Orthorhombic Ca2IrPtZn from first principles

This crystal was modelled from Ca2IrPdZn (Imm2) by replacing Pd by Pt.

Our DFT code relaxed the cell in r2SCAN, with our DFT code's soft PAW datasets, plane waves to 500 eV, Gaussian smearing of 0.1 eV. A copy was also relaxed with the hybrid HSE06 (our DFT code), PBEsol (our DFT code) and the machine-learned potential SevenNet-l3i5.

Computing times, on virtual CPUs of a shared AMD EPYC server
Method | k-points | One run
r2SCAN (our DFT code) | 10×10×10 | 2.1 min on 1 CPU
PBEsol (our DFT code) | 10×10×10 | 72 s on 1 CPU
MS0 (VASP) | 10×10×10 | not given
r2SCAN (our DFT code, second run) | 10×10×10 | 74 s on 1 CPU
HSE06 (our DFT code) | 8×8×8 | 64 s on 6 CPUs
SevenNet-l3i5 | n/a | under 1 s on 1 CPU
One run is the wall time to compute the 5-atom cell from scratch, at fixed geometry with those k-points, plus any analysis of its bands, orbitals and charges, which differs between methods.

HSE06 tends to make a metal's bands too wide and its moments too large, so a GGA is often nearer to measurement. The density of states is a broadened average over interpolated bands, and can be 20% or more from the value at the Fermi level itself.

The crystal is orthorhombic (Imm2). Its primitive cell in extended XYZ format, in Å:
5
Lattice="-2.0728 4.3442 2.8424 2.0728 -4.3442 2.8424 2.0728 4.3442 -2.8424" pbc="T T T"
Ca 2.073 1.76 2.838
Ca 2.073 -1.76 2.838
Zn 0 4.344 2.761
Pt 0 0 1.527
Ir 0 0 4.158

At 0 K, r2SCAN finds no imaginary vibration at the zone centre.

Property | r2SCAN | HSE06 | PBEsol | SevenNet-l3i5
Formation energy (eV/atom) | −0.721 | −0.684 | −0.608 | −0.690
Volume per atom (Å³) | 20.48 | 20.74 | 20.06 | 21.01
Bulk modulus (GPa) | n/a | 87 | 94 | 84
Density of states at E_F (states/eV per atom) | 0.30 | 0.23 | 0.33 | n/a
Shear modulus (GPa) | n/a | 39 | 39 | 31
Debye temperature from elasticity (K) | n/a | 259 | 259 | 232
Highest phonon at Γ (cm⁻¹) | 224 | 220 | 228 | 203

It has no band gap in r2SCAN. It has none in HSE06 either.